Relaxed structures: LaAlGeO5

In LaAlGeO5, a fraction x of the Ge atoms was replaced by Si. Every composition used one cell of 16 atoms with 2 of these sites, and the atoms and the lattice relaxed.

LaAlGeO5 (C2/c), relaxed in PBEsol (VASP):
{"group": "C2/c", "cell": {"a": 6.647, "b": 8.897, "c": 6.886, "beta": 110.92}, "sites": [["Al", "4a", 0, 0, 0], ["Ge", "4e", 0, 0.3144, 0.25], ["La", "4e", 0, 0.3269, 0.75], ["O", "4e", 0, 0.0665, 0.75], ["O", "8f", 0.1064, 0.2001, 0.1013], ["O", "8f", 0.187, 0.4328, 0.4334]]}

LaAlGeO5 (C2/c), relaxed in OFR2 (VASP):
{"group": "C2/c", "cell": {"a": 6.64, "b": 8.893, "c": 6.88, "beta": 110.84}, "sites": [["Al", "4a", 0, 0, 0], ["Ge", "4e", 0, 0.3144, 0.25], ["La", "4e", 0, 0.3269, 0.75], ["O", "4e", 0, 0.0664, 0.75], ["O", "8f", 0.1066, 0.1997, 0.1012], ["O", "8f", 0.187, 0.4327, 0.4345]]}

LaAlGeO5 (C2/c), relaxed in PBEsol+D3 (SIESTA):
{"group": "C2/c", "cell": {"a": 6.612, "b": 8.907, "c": 6.86, "beta": 110.4}, "sites": [["Al", "4a", 0, 0, 0], ["Ge", "4e", 0, 0.3138, 0.25], ["La", "4e", 0, 0.3289, 0.75], ["O", "4e", 0, 0.0666, 0.75], ["O", "8f", 0.1087, 0.199, 0.0997], ["O", "8f", 0.1857, 0.4317, 0.4402]]}

La2Al2SiGeO10 (C2), relaxed in PBEsol (VASP):
{"group": "C2", "cell": {"a": 6.613, "b": 8.836, "c": 6.823, "beta": 110.87}, "sites": [["Al", "4c", 0.0003, 0.998, 0.7473], ["Ge", "2a", 0, 0.3132, 0], ["La", "2a", 0, 0.6712, 0], ["La", "2b", 0, 0.3287, 0.5], ["O", "2a", 0, 0.9333, 0], ["O", "2b", 0, 0.0673, 0.5], ["O", "4c", 0.1004, 0.7952, 0.3604], ["O", "4c", 0.1084, 0.1991, 0.8515], ["O", "4c", 0.1809, 0.5751, 0.6682], ["O", "4c", 0.1858, 0.4329, 0.1849], ["Si", "2b", 0, 0.6858, 0.5]]}

La2Al2SiGeO10 (C2), relaxed in r2SCAN (VASP):
{"group": "C2", "cell": {"a": 6.636, "b": 8.845, "c": 6.833, "beta": 110.84}, "sites": [["Al", "4c", 0.0014, 0.9977, 0.7475], ["Ge", "2a", 0, 0.3119, 0], ["La", "2a", 0, 0.6715, 0], ["La", "2b", 0, 0.3286, 0.5], ["O", "2a", 0, 0.9348, 0], ["O", "2b", 0, 0.0658, 0.5], ["O", "4c", 0.099, 0.796, 0.361], ["O", "4c", 0.1073, 0.1981, 0.8518], ["O", "4c", 0.1803, 0.5771, 0.6663], ["O", "4c", 0.1864, 0.4312, 0.1823], ["Si", "2b", 0, 0.687, 0.5]]}

La2Al2SiGeO10 (C2), relaxed in OFR2 (VASP):
{"group": "C2", "cell": {"a": 6.607, "b": 8.833, "c": 6.82, "beta": 110.85}, "sites": [["Al", "4c", 0.0002, 0.9981, 0.2528], ["Ge", "2a", 0, 0.3133, 0], ["La", "2a", 0, 0.6711, 0], ["La", "2b", 0, 0.3287, 0.5], ["O", "2a", 0, 0.9334, 0], ["O", "2b", 0, 0.0673, 0.5], ["O", "4c", 0.1005, 0.7954, 0.3604], ["O", "4c", 0.1085, 0.1988, 0.8515], ["O", "4c", 0.1813, 0.5751, 0.6687], ["O", "4c", 0.186, 0.4329, 0.1859], ["Si", "2b", 0, 0.6858, 0.5]]}

La2Al2SiGeO10 (C2), relaxed in PBEsol+D3 (SIESTA):
{"group": "C2", "cell": {"a": 6.574, "b": 8.844, "c": 6.797, "beta": 110.48}, "sites": [["Al", "4c", 0.0016, 0.998, 0.2533], ["Ge", "2a", 0, 0.3131, 0], ["La", "2a", 0, 0.6692, 0], ["La", "2b", 0, 0.3298, 0.5], ["O", "2a", 0, 0.933, 0], ["O", "2b", 0, 0.0675, 0.5], ["O", "4c", 0.1017, 0.7957, 0.3597], ["O", "4c", 0.1105, 0.1981, 0.8502], ["O", "4c", 0.1809, 0.5764, 0.6718], ["O", "4c", 0.1844, 0.4323, 0.1918], ["Si", "2b", 0, 0.6862, 0.5]]}

LaAlSiO5 (C2/c), relaxed in PBEsol (VASP):
{"group": "C2/c", "cell": {"a": 6.573, "b": 8.777, "c": 6.763, "beta": 110.9}, "sites": [["Al", "4a", 0, 0, 0], ["La", "4e", 0, 0.3301, 0.75], ["O", "4e", 0, 0.0676, 0.75], ["O", "8f", 0.1023, 0.2041, 0.1108], ["O", "8f", 0.1805, 0.4253, 0.4196], ["Si", "4e", 0, 0.3135, 0.25]]}

LaAlSiO5 (C2/c), relaxed in OFR2 (VASP):
{"group": "C2/c", "cell": {"a": 6.569, "b": 8.774, "c": 6.757, "beta": 110.87}, "sites": [["Al", "4a", 0, 0, 0], ["La", "4e", 0, 0.3305, 0.75], ["O", "4e", 0, 0.0676, 0.75], ["O", "8f", 0.1026, 0.2037, 0.1109], ["O", "8f", 0.1806, 0.4251, 0.4204], ["Si", "4e", 0, 0.3133, 0.25]]}

LaAlSiO5 (C2/c), relaxed in PBEsol+D3 (SIESTA):
{"group": "C2/c", "cell": {"a": 6.533, "b": 8.779, "c": 6.733, "beta": 110.55}, "sites": [["Al", "4a", 0, 0, 0], ["La", "4e", 0, 0.3316, 0.75], ["O", "4e", 0, 0.068, 0.75], ["O", "8f", 0.1037, 0.2034, 0.1103], ["O", "8f", 0.18, 0.4241, 0.4236], ["Si", "4e", 0, 0.3132, 0.25]]}
